Relaxed structures: AgGeSiP3

In AgGeSiP3, every Ag atom was replaced by Cu or Au. Each began in the structure of AgGeSiP3, and the atoms and the lattice relaxed within its symmetry.

AgGeSiP3 (Cm), relaxed in OFR2 (VASP):
{"group": "Cm", "cell": {"a": 12.711, "b": 3.748, "c": 5.586, "beta": 115.87}, "sites": [["Ag", "2a", 0, 0, 0.9965], ["Ge", "2a", 0.3333, 0, 0.3317], ["P", "2a", 0.0031, 0.5, 0.285], ["P", "2a", 0.1722, 0, 0.9086], ["P", "2a", 0.3227, 0.5, 0.5777], ["Si", "2a", 0.1634, 0.5, 0.6599]]}

AgGeSiP3 (Cm), relaxed in HSE06 (our DFT code):
{"group": "Cm", "cell": {"a": 12.75, "b": 3.749, "c": 5.615, "beta": 115.93}, "sites": [["Ag", "2a", 0.4999, 0.5, 0.9946], ["Ge", "2a", 0.3334, 0, 0.3322], ["P", "2a", 0.003, 0.5, 0.2896], ["P", "2a", 0.1742, 0, 0.9093], ["P", "2a", 0.3208, 0.5, 0.5735], ["Si", "2a", 0.1633, 0.5, 0.6602]]}

AgGeSiP3 (Cm), relaxed in optB88-vdW (CP2K):
{"group": "Cm", "cell": {"a": 12.91, "b": 3.808, "c": 5.695, "beta": 115.97}, "sites": [["Ag", "2a", 0.0002, 0, 0.9989], ["Ge", "2a", 0.3331, 0, 0.331], ["P", "2a", 0.0042, 0.5, 0.2884], ["P", "2a", 0.1722, 0, 0.9048], ["P", "2a", 0.3215, 0.5, 0.5772], ["Si", "2a", 0.1635, 0.5, 0.659]]}

CuGeSiP3 (Cm), relaxed in PBEsol (our DFT code):
{"group": "Cm", "cell": {"a": 12.323, "b": 3.728, "c": 5.291, "beta": 115.31}, "sites": [["Cu", "2a", 0.4999, 0.5, 0.9905], ["Ge", "2a", 0.1648, 0.5, 0.6678], ["P", "2a", 0.1655, 0, 0.3952], ["P", "2a", 0.3401, 0.5, 0.0897], ["P", "2a", 0.4969, 0, 0.7542], ["Si", "2a", 0.3383, 0, 0.3432]]}

CuGeSiP3 (Cm), relaxed in HSE06 (our DFT code):
{"group": "Cm", "cell": {"a": 12.388, "b": 3.729, "c": 5.345, "beta": 115.44}, "sites": [["Cu", "2a", 0.4999, 0.5, 0.9924], ["Ge", "2a", 0.1647, 0.5, 0.6675], ["P", "2a", 0.1681, 0, 0.4016], ["P", "2a", 0.3372, 0.5, 0.0892], ["P", "2a", 0.497, 0, 0.7463], ["Si", "2a", 0.3384, 0, 0.3435]]}

CuGeSiP3 (Cm), relaxed in optB88-vdW (CP2K):
{"group": "Cm", "cell": {"a": 12.53, "b": 3.786, "c": 5.399, "beta": 115.42}, "sites": [["Cu", "2a", 0.0001, 0, 0.0105], ["Ge", "2a", 0.3353, 0, 0.3318], ["P", "2a", 0.0043, 0.5, 0.2508], ["P", "2a", 0.1604, 0, 0.9072], ["P", "2a", 0.3328, 0.5, 0.6034], ["Si", "2a", 0.1617, 0.5, 0.6557]]}

AuGeSiP3 (Cm), relaxed in PBEsol (our DFT code):
{"group": "Cm", "cell": {"a": 12.587, "b": 3.809, "c": 5.461, "beta": 115.56}, "sites": [["Au", "2a", 0.5, 0.5, 0.0019], ["Ge", "2a", 0.3329, 0, 0.3323], ["P", "2a", 0.0033, 0.5, 0.2728], ["P", "2a", 0.1683, 0, 0.9058], ["P", "2a", 0.3263, 0.5, 0.584], ["Si", "2a", 0.164, 0.5, 0.6626]]}

AuGeSiP3 (Cm), relaxed in OFR2 (VASP):
{"group": "Cm", "cell": {"a": 12.611, "b": 3.795, "c": 5.493, "beta": 115.66}, "sites": [["Au", "2a", 0.4998, 0.5, 0.9997], ["Ge", "2a", 0.3332, 0, 0.3323], ["P", "2a", 0.0032, 0.5, 0.2755], ["P", "2a", 0.1691, 0, 0.9071], ["P", "2a", 0.3255, 0.5, 0.5828], ["Si", "2a", 0.1638, 0.5, 0.662]]}

AuGeSiP3 (Cm), relaxed in HSE06 (our DFT code):
{"group": "Cm", "cell": {"a": 12.638, "b": 3.779, "c": 5.519, "beta": 115.7}, "sites": [["Au", "2a", 0.4997, 0.5, 0.9955], ["Ge", "2a", 0.3338, 0, 0.3333], ["P", "2a", 0.0031, 0.5, 0.2791], ["P", "2a", 0.1706, 0, 0.9096], ["P", "2a", 0.3243, 0.5, 0.5812], ["Si", "2a", 0.163, 0.5, 0.6608]]}

AuGeSiP3 (Cm), relaxed in optB88-vdW (CP2K):
{"group": "Cm", "cell": {"a": 12.784, "b": 3.859, "c": 5.579, "beta": 115.71}, "sites": [["Au", "2a", 0.0002, 0, 0.003], ["Ge", "2a", 0.3332, 0, 0.3319], ["P", "2a", 0.0043, 0.5, 0.2753], ["P", "2a", 0.168, 0, 0.9035], ["P", "2a", 0.3254, 0.5, 0.5853], ["Si", "2a", 0.1636, 0.5, 0.6604]]}

AuGeSiP3 (Cm), held on the lattice of AgGeSiP3, relaxed in r2SCAN (our DFT code):
{"group": "Cm", "cell": {"a": 12.742, "b": 3.754, "c": 5.608, "beta": 115.89}, "sites": [["Au", "2a", 0.4995, 0.5, 0.9943], ["Ge", "2a", 0.3338, 0, 0.3324], ["P", "2a", 0.0035, 0.5, 0.2797], ["P", "2a", 0.1697, 0, 0.9093], ["P", "2a", 0.325, 0.5, 0.5834], ["Si", "2a", 0.1633, 0.5, 0.6604]]}

AuGeSiP3 (Cm), held on the lattice of AgGeSiP3, relaxed in PBEsol (our DFT code):
{"group": "Cm", "cell": {"a": 12.677, "b": 3.758, "c": 5.55, "beta": 115.79}, "sites": [["Au", "2a", 0.4998, 0.5, 0.9982], ["Ge", "2a", 0.3332, 0, 0.3317], ["P", "2a", 0.0034, 0.5, 0.2752], ["P", "2a", 0.1683, 0, 0.9076], ["P", "2a", 0.3262, 0.5, 0.5855], ["Si", "2a", 0.1637, 0.5, 0.6612]]}

AuGeSiP3 (Cm), held on the lattice of AgGeSiP3, relaxed in HSE06 (our DFT code):
{"group": "Cm", "cell": {"a": 12.751, "b": 3.749, "c": 5.615, "beta": 115.93}, "sites": [["Au", "2a", 0.4996, 0.5, 0.9927], ["Ge", "2a", 0.334, 0, 0.3329], ["P", "2a", 0.0032, 0.5, 0.2814], ["P", "2a", 0.1706, 0, 0.9104], ["P", "2a", 0.3242, 0.5, 0.5818], ["Si", "2a", 0.163, 0.5, 0.6601]]}

AuGeSiP3 (Cm), held on the lattice of AgGeSiP3, relaxed in optB88-vdW (CP2K):
{"group": "Cm", "cell": {"a": 12.909, "b": 3.808, "c": 5.695, "beta": 115.97}, "sites": [["Au", "2a", 0.0001, 0, 0.9994], ["Ge", "2a", 0.3334, 0, 0.3317], ["P", "2a", 0.0045, 0.5, 0.2777], ["P", "2a", 0.1678, 0, 0.9046], ["P", "2a", 0.3254, 0.5, 0.5872], ["Si", "2a", 0.1634, 0.5, 0.6588]]}
